Relaxed structures: AgCuO2

Films of AgCuO2 with (001) faces were cut to different thicknesses. Each has the bulk's composition, and bare surfaces. Indices refer to the conventional cell of the ordered crystal (P21/c). The in-plane lattice was held at the bulk's, and all atoms relaxed.

AgCuO2 (P21/c), relaxed in PBEsol:
{"group": "P2_1/c", "cell": {"a": 5.814, "b": 3.262, "c": 5.108, "beta": 109.41}, "sites": [["Ag", "2a", 0, 0, 0], ["Cu", "2d", 0.5, 0, 0.5], ["O", "4e", 0.3144, 0.1613, 0.7167]]}

The (001) surface of AgCuO2 (P21/c), 4.8 Å film, relaxed in PBEsol:
8
Lattice="5.8143 0 0 0 3.2617 0 0 0 17.4973" pbc="T T F"
O 1.855 0 6.927
Ag 0.663 1.631 7.442
Cu 3.503 0 7.625
O 5.267 0 8.05
O 3.093 1.631 9.447
Cu 4.857 1.631 9.873
Ag 1.883 0 10.055
O 0.691 1.631 10.57

The (001) surface of AgCuO2 (P21/c), 4.8 Å film, relaxed in r2SCAN:
8
Lattice="5.832 0 0 0 3.2779 0 0 0 17.4973" pbc="T T F"
O 1.871 0 6.932
Ag 0.67 1.639 7.444
Cu 3.517 0 7.646
O 5.282 0 8.105
O 3.104 1.639 9.392
Cu 4.869 1.639 9.851
Ag 1.884 0 10.054
O 0.683 1.639 10.565

The (001) surface of AgCuO2 (P21/c), 7.2 Å film, relaxed in PBEsol:
12
Lattice="5.8143 0 0 0 3.2617 0 0 0 19.9063" pbc="T T F"
O 1.692 2.435 6.917
Ag 0.539 0.772 7.508
Cu 3.303 2.46 7.735
O 5.124 2.342 8.194
O 3.273 0.825 8.895
Ag 1.697 0 9.953
Cu 4.605 1.631 9.953
O 0.122 2.437 11.011
O 4.085 0.92 11.712
Cu 0.092 0.802 12.172
Ag 2.856 2.49 12.399
O 1.703 0.827 12.989

The (001) surface of AgCuO2 (P21/c), 7.2 Å film, relaxed in r2SCAN:
12
Lattice="5.832 0 0 0 3.2779 0 0 0 19.9063" pbc="T T F"
O 1.757 2.54 6.921
Ag 0.584 0.866 7.498
Cu 3.369 2.564 7.734
O 5.166 2.426 8.243
O 3.268 0.911 8.867
Ag 1.703 0 9.953
Cu 4.619 1.639 9.953
O 0.138 2.367 11.039
O 4.071 0.852 11.663
Cu 0.037 0.714 12.172
Ag 2.822 2.412 12.409
O 1.648 0.738 12.985

The (001) surface of AgCuO2 (P21/c), 9.6 Å film, relaxed in PBEsol:
16
Lattice="5.8143 0 0 0 3.2617 0 0 0 22.3152" pbc="T T F"
O 1.706 2.888 6.93
Ag 0.566 1.226 7.534
Cu 3.318 2.946 7.735
O 5.139 2.806 8.196
O 3.265 1.312 8.84
Cu 4.675 1.981 9.891
Ag 1.755 0.464 10.034
O 0.212 2.686 10.942
O 4.032 1.055 11.374
Ag 2.489 2.094 12.281
Cu 5.383 0.35 12.425
O 0.978 2.943 13.476
O 4.919 1.175 14.119
Cu 0.926 1.316 14.58
Ag 3.678 2.857 14.781
O 2.538 1.257 15.386

The (001) surface of AgCuO2 (P21/c), 9.6 Å film, relaxed in r2SCAN:
16
Lattice="5.832 0 0 0 3.2779 0 0 0 22.3152" pbc="T T F"
O 1.787 2.943 6.932
Ag 0.625 1.268 7.519
Cu 3.398 2.987 7.735
O 5.195 2.836 8.248
O 3.286 1.343 8.816
Cu 4.696 1.953 9.898
Ag 1.761 0.434 10.024
O 0.219 2.625 10.965
O 4.038 0.986 11.35
Ag 2.495 2.073 12.291
Cu 5.393 0.314 12.418
O 0.97 2.982 13.499
O 4.894 1.198 14.067
Cu 0.859 1.348 14.581
Ag 3.632 2.907 14.796
O 2.469 1.304 15.384

The (001) surface of AgCuO2 (P21/c), 12.0 Å film, relaxed in PBEsol:
20
Lattice="5.8143 0 0 0 3.2617 0 0 0 24.7242" pbc="T T F"
O 1.718 2.475 6.932
Ag 0.583 0.814 7.541
Cu 3.332 2.535 7.73
O 5.153 2.395 8.193
O 3.279 0.896 8.826
Cu 4.684 1.56 9.879
Ag 1.79 0.007 10.046
O 0.238 2.225 10.94
O 4.032 0.58 11.319
Cu 5.453 0 12.362
Ag 2.546 1.631 12.362
O 1.06 2.682 13.405
O 4.854 1.037 13.784
Ag 3.302 3.254 14.678
Cu 0.408 1.702 14.845
O 1.814 2.366 15.898
O 5.754 0.867 16.531
Cu 1.76 0.727 16.994
Ag 4.51 2.447 17.183
O 3.374 0.787 17.793

The (001) surface of AgCuO2 (P21/c), 12.0 Å film, relaxed in r2SCAN:
20
Lattice="5.832 0 0 0 3.2779 0 0 0 24.7242" pbc="T T F"
O 1.822 2.594 6.928
Ag 0.664 0.922 7.523
Cu 3.435 2.644 7.725
O 5.231 2.491 8.241
O 3.323 0.993 8.8
Cu 4.729 1.596 9.88
Ag 1.821 0.04 10.032
O 0.265 2.232 10.956
O 4.07 0.581 11.292
Cu 5.47 0 12.362
Ag 2.554 1.639 12.362
O 1.038 2.697 13.432
O 4.843 1.046 13.768
Ag 3.287 3.238 14.692
Cu 0.379 1.682 14.844
O 1.785 2.285 15.925
O 5.709 0.787 16.483
Cu 1.673 0.634 16.999
Ag 4.444 2.356 17.202
O 3.286 0.684 17.796
